Relaxed structures: HfZrSi2O8

In HfZrSi2O8, a fraction x of the Si atoms was replaced by Ge. Every composition used one cell of 12 atoms with 2 of these sites, and the atoms and the lattice relaxed.

HfZrSiGeO8 (I-4m2), relaxed in PBE (GPAW) (doubtful):
{"group": "I-4m2", "cell": {"a": 6.719, "c": 6.179}, "sites": [["Ge", "2c", 0, 0.5, 0.25], ["Hf", "2d", 0, 0.5, 0.75], ["O", "8i", 0, 0.1832, 0.6793], ["O", "8i", 0, 0.3112, 0.0511], ["Si", "2b", 0, 0, 0.5], ["Zr", "2a", 0, 0, 0]]}
